Relaxed structures: Ge2BiSb3Se8

In Ge2BiSb3Se8, every Sb atom was replaced by Ga or In. Each began in the structure of Ge2BiSb3Se8, and the atoms and the lattice relaxed within its symmetry.

Ge2BiSb3Se8 (C222), unstable to distortion according to a learned potential, relaxed in PBE (VASP):
{"group": "C222", "cell": {"a": 8.161, "b": 11.434, "c": 8.155}, "sites": [["Bi", "2d", 0, 0, 0.5], ["Ge", "2a", 0, 0, 0], ["Ge", "2c", 0, 0.5, 0.5], ["Sb", "2b", 0, 0.5, 0], ["Sb", "4k", 0.25, 0.25, 0.751], ["Se", "4g", 0, 0.2472, 0], ["Se", "4h", 0, 0.2565, 0.5], ["Se", "8l", 0.2469, 0.4989, 0.2461]]}

Ge2BiGa3Se8 (C222), held on the lattice of Ge2BiSb3Se8, relaxed in PBE (VASP):
{"group": "C222", "cell": {"a": 8.159, "b": 11.42, "c": 8.16}, "sites": [["Bi", "2d", 0, 0, 0.5], ["Ga", "2b", 0, 0.5, 0], ["Ga", "4k", 0.25, 0.25, 0.7608], ["Ge", "2a", 0, 0, 0], ["Ge", "2c", 0, 0.5, 0.5], ["Se", "4g", 0, 0.2634, 0], ["Se", "4h", 0, 0.2589, 0.5], ["Se", "8l", 0.2447, 0.4727, 0.7586]]}
